Sr4Cu4TeSSe4 (P-1)

Sr4Cu4TeSSe4 was derived from Ba2Cu2SSe2 (C2/m) by replacing 50% of the S by Te in an ordered pattern, then replacing Ba by Sr.

Method
VASP relaxed the cell in r2SCAN, with PBE PAW potentials (S, Cu, Se, Sr_sv, Te), a 520 eV cutoff, Gaussian smearing of 0.02 eV. That geometry also served for the hybrid HSE06 (VASP).

Computing times, on virtual CPUs of a shared Intel Xeon server
Method | k-points | One run
r2SCAN (VASP) | 4×4×3 | not given
r2SCAN (GPAW) | 4×4×3 | 21 min on 8 CPUs
MS2 (GPAW) | 4×4×3 | 21 min on 8 CPUs
TM (VASP) | 4×4×3 | not given
PBEsol0 (VASP) | 2×2×2 | not given
HSE06 (VASP) | 2×2×2 | not given
One run is the wall time to compute the 14-atom cell from scratch, at fixed geometry with those k-points, plus any analysis of its bands, orbitals and charges, which differs between methods.

An atom moved by 0.9 Å as the cell relaxed, so its bonds may not be those that it was built with. The cell's proportions changed by 39% as it relaxed. Spin-orbit coupling is left out of the properties listed below, though the crystal holds Te. The formation energy's elemental references include the S8 molecule.

Structure
The crystal is triclinic (P-1). Its primitive cell in fractional coordinates:
a, b, c = 6.211, 7.37, 9.064 Å; α, β, γ = 104.82°, 83.47°, 67.24°
Te 0 0 0
S 0 0 0.5
Cu 0.6149 0.9892 0.143
Cu 0.6451 0.0136 0.6193
Cu 0.3851 0.0108 0.857
Cu 0.3549 0.9864 0.3807
Se 0.3429 0.3347 0.823
Se 0.334 0.3122 0.34
Se 0.6571 0.6653 0.177
Se 0.666 0.6878 0.66
Sr 0.8329 0.353 0.8251
Sr 0.8254 0.3302 0.3487
Sr 0.1671 0.647 0.1749
Sr 0.1746 0.6698 0.6513

Properties
Property | r2SCAN | HSE06
Band gap (eV) | 1.31 | 2.03
Formation energy (eV/atom) | −1.292 | n/a
Volume per atom (Å³) | 25.65 | n/a
Harmonic-mean electron mass (m_e) | 0.269 | n/a

In r2SCAN the gap is direct; the valence edge is mainly Cu d and Se p. The hybrid PBEsol0 in the program VASP disagrees on the band gap, giving 2.58 eV. LDA in the program GPAW disagrees on the band gap, giving 0.80 eV.

Stability
At 0 K, the machine-learned potential MACE-MPA-0 finds no imaginary vibration in a supercell of 56 atoms.